Relaxed structures: Al2AsBi

Films of Al2AsBi with (11-20) faces were cut to different thicknesses. Each has the bulk's composition, and bare surfaces. Indices refer to the conventional cell of the ordered crystal (R3m). The in-plane lattice was held at the bulk's, and all atoms relaxed.

The (11-20) surface of Al2AsBi (R3m), 4.3 Å film, relaxed in PBE (GPAW):
8
Lattice="7.4685 -0.0005 0 -2.4672 7.0144 0 0 0 15.1457" pbc="T T F"
Bi 1.06 4.53 5.999
As 6.015 1.017 6.473
Al -1.092 3.324 7.294
Al 1.535 6.91 7.347
Al 2.769 3.403 7.799
Al -2.325 6.831 7.852
As 4.781 4.524 8.673
Bi 2.294 1.023 9.146

The (11-20) surface of Al2AsBi (R3m), 6.4 Å film, relaxed in PBE (GPAW):
12
Lattice="7.4685 -0.0005 0 -2.4672 7.0144 0 0 0 17.2913" pbc="T T F"
Bi 1.296 4.299 6.075
As 6.228 0.903 6.417
Al 1.58 6.901 6.931
Al -1.116 3.303 7.055
Al 7.072 0.109 8.646
Bi 2.262 1.039 8.646
Al 2.362 3.841 8.646
As 4.819 4.53 8.646
Al -1.116 3.303 10.236
Al 1.58 6.901 10.36
As 6.228 0.903 10.875
Bi 1.296 4.299 11.216

The (11-20) surface of Al2AsBi (R3m), 8.6 Å film, relaxed in PBE (GPAW):
16
Lattice="7.4685 -0.0005 0 -2.4672 7.0144 0 0 0 19.437" pbc="T T F"
Bi 1.264 4.335 5.917
As 6.239 0.891 6.528
Al 1.608 6.832 7.034
Al -1.018 3.295 7.158
Al 2.481 3.708 8.346
Al 7.191 0.028 8.652
As 4.86 4.474 8.668
Bi 2.347 0.986 8.786
Bi 1.114 4.493 10.651
As 6.094 0.967 10.769
Al 5.957 3.536 10.785
Al 3.715 0.201 11.091
Al -2.252 6.802 12.279
Al 2.841 3.325 12.403
As 5.006 4.398 12.909
Bi 2.498 0.828 13.52
